Relaxed structures: Zn4In2AsPN8

In Zn4In2AsPN8, every Zn atom was replaced by Mg or Cd. Each began in the structure of Zn4In2AsPN8, and the atoms and the lattice relaxed within its symmetry.

Zn4In2AsPN8 (Pm), relaxed in HSE06 (VASP):
{"group": "Pm", "cell": {"a": 5.278, "b": 6.471, "c": 5.599, "beta": 90.13}, "sites": [["As", "1a", 0.9977, 0, 0.6794], ["In", "1a", 0.5024, 0, 0.3406], ["In", "1b", 0.0017, 0.5, 0.648], ["N", "1a", 0.0945, 0, 0.3708], ["N", "1a", 0.6588, 0, 0.694], ["N", "1b", 0.1887, 0.5, 0.3111], ["N", "1b", 0.5959, 0.5, 0.6053], ["N", "2c", 0.1166, 0.2249, 0.8294], ["N", "2c", 0.6127, 0.2929, 0.1815], ["P", "1b", 0.5007, 0.5, 0.3221], ["Zn", "2c", 0.0004, 0.2547, 0.1705], ["Zn", "2c", 0.5015, 0.2585, 0.8329]]}

Zn4In2AsPN8 (Pm), relaxed in r2SCAN (VASP):
{"group": "Pm", "cell": {"a": 5.282, "b": 6.483, "c": 5.581, "beta": 90.17}, "sites": [["As", "1a", 0.9979, 0, 0.6801], ["In", "1a", 0.5023, 0, 0.3385], ["In", "1b", 0.0016, 0.5, 0.6495], ["N", "1a", 0.0928, 0, 0.3683], ["N", "1a", 0.6578, 0, 0.6961], ["N", "1b", 0.1881, 0.5, 0.309], ["N", "1b", 0.5944, 0.5, 0.6068], ["N", "2c", 0.1189, 0.2248, 0.8315], ["N", "2c", 0.6142, 0.2935, 0.1802], ["P", "1b", 0.5004, 0.5, 0.3215], ["Zn", "2c", 0.5016, 0.2586, 0.8325], ["Zn", "2c", 0.9992, 0.2551, 0.1709]]}

Mg4In2AsPN8 (Pm), relaxed in PBEsol (VASP):
{"group": "Pm", "cell": {"a": 5.288, "b": 6.518, "c": 5.736, "beta": 90.16}, "sites": [["As", "1a", 0.9972, 0, 0.6745], ["In", "1a", 0.5039, 0, 0.3434], ["In", "1b", 0.0027, 0.5, 0.6456], ["Mg", "2c", 0.0045, 0.254, 0.1706], ["Mg", "2c", 0.5055, 0.2587, 0.8328], ["N", "1a", 0.0933, 0, 0.3709], ["N", "1a", 0.6567, 0, 0.689], ["N", "1b", 0.1866, 0.5, 0.3158], ["N", "1b", 0.5933, 0.5, 0.6054], ["N", "2c", 0.1138, 0.2243, 0.8282], ["N", "2c", 0.6109, 0.2947, 0.1828], ["P", "1b", 0.4998, 0.5, 0.3266]]}

Cd4In2AsPN8 (Pm), relaxed in PBEsol (VASP):
{"group": "Pm", "cell": {"a": 5.564, "b": 6.572, "c": 6.047, "beta": 90.17}, "sites": [["As", "1a", 0.9985, 0, 0.6699], ["Cd", "2c", 0.5017, 0.2616, 0.8362], ["Cd", "2c", 0.9976, 0.2533, 0.1676], ["In", "1a", 0.5008, 0, 0.3544], ["In", "1b", 0.0006, 0.5, 0.6348], ["N", "1a", 0.1163, 0, 0.391], ["N", "1a", 0.6746, 0, 0.668], ["N", "1b", 0.2042, 0.5, 0.3382], ["N", "1b", 0.6172, 0.5, 0.5849], ["N", "2c", 0.1, 0.2278, 0.8153], ["N", "2c", 0.5957, 0.2908, 0.1947], ["P", "1b", 0.5009, 0.5, 0.3312]]}

Cd4In2AsPN8 (Pm), relaxed in r2SCAN (VASP):
{"group": "Pm", "cell": {"a": 5.571, "b": 6.585, "c": 6.083, "beta": 90.15}, "sites": [["As", "1a", 0.998, 0, 0.6696], ["Cd", "2c", 0.5025, 0.2616, 0.8367], ["Cd", "2c", 0.9989, 0.2529, 0.167], ["In", "1a", 0.5009, 0, 0.3556], ["In", "1b", 0.0009, 0.5, 0.6338], ["N", "1a", 0.116, 0, 0.3943], ["N", "1a", 0.6766, 0, 0.6668], ["N", "1b", 0.2058, 0.5, 0.3393], ["N", "1b", 0.6171, 0.5, 0.5824], ["N", "2c", 0.0979, 0.2265, 0.8133], ["N", "2c", 0.5942, 0.2918, 0.1963], ["P", "1b", 0.5007, 0.5, 0.3316]]}

Cd4In2AsPN8 (Pm), held on the lattice of Zn4In2AsPN8, relaxed in HSE06 (VASP):
{"group": "Pm", "cell": {"a": 5.279, "b": 6.471, "c": 5.6, "beta": 90.13}, "sites": [["As", "1a", 0.9996, 0, 0.6697], ["Cd", "2c", 0.5013, 0.2596, 0.8308], ["Cd", "2c", 0.9954, 0.2557, 0.1739], ["In", "1a", 0.5048, 0, 0.3364], ["In", "1b", 0.003, 0.5, 0.6511], ["N", "1a", 0.119, 0, 0.3815], ["N", "1a", 0.6722, 0, 0.6665], ["N", "1b", 0.2004, 0.5, 0.3385], ["N", "1b", 0.6193, 0.5, 0.5946], ["N", "2c", 0.1003, 0.2244, 0.8143], ["N", "2c", 0.595, 0.2923, 0.196], ["P", "1b", 0.501, 0.5, 0.3315]]}

Cd4In2AsPN8 (Pm), held on the lattice of Zn4In2AsPN8, relaxed in PBEsol (VASP):
{"group": "Pm", "cell": {"a": 5.279, "b": 6.47, "c": 5.569, "beta": 90.16}, "sites": [["As", "1a", 0.0002, 0, 0.6703], ["Cd", "2c", 0.5008, 0.2592, 0.8289], ["Cd", "2c", 0.9931, 0.2566, 0.1762], ["In", "1a", 0.5052, 0, 0.332], ["In", "1b", 0.0029, 0.5, 0.6546], ["N", "1a", 0.1202, 0, 0.3782], ["N", "1a", 0.6705, 0, 0.6659], ["N", "1b", 0.1989, 0.5, 0.3388], ["N", "1b", 0.6202, 0.5, 0.5965], ["N", "2c", 0.1026, 0.2252, 0.8177], ["N", "2c", 0.5956, 0.292, 0.1937], ["P", "1b", 0.5007, 0.5, 0.3309]]}

Cd4In2AsPN8 (Pm), held on the lattice of Zn4In2AsPN8, relaxed in r2SCAN (VASP):
{"group": "Pm", "cell": {"a": 5.282, "b": 6.483, "c": 5.581, "beta": 90.17}, "sites": [["As", "1a", 0.9998, 0, 0.6698], ["Cd", "2c", 0.5012, 0.2592, 0.8292], ["Cd", "2c", 0.9939, 0.2566, 0.1758], ["In", "1a", 0.5053, 0, 0.332], ["In", "1b", 0.0036, 0.5, 0.6548], ["N", "1a", 0.1199, 0, 0.3804], ["N", "1a", 0.6722, 0, 0.6648], ["N", "1b", 0.2006, 0.5, 0.3401], ["N", "1b", 0.6205, 0.5, 0.5947], ["N", "2c", 0.1009, 0.2238, 0.8159], ["N", "2c", 0.5943, 0.2931, 0.1952], ["P", "1b", 0.5006, 0.5, 0.3315]]}
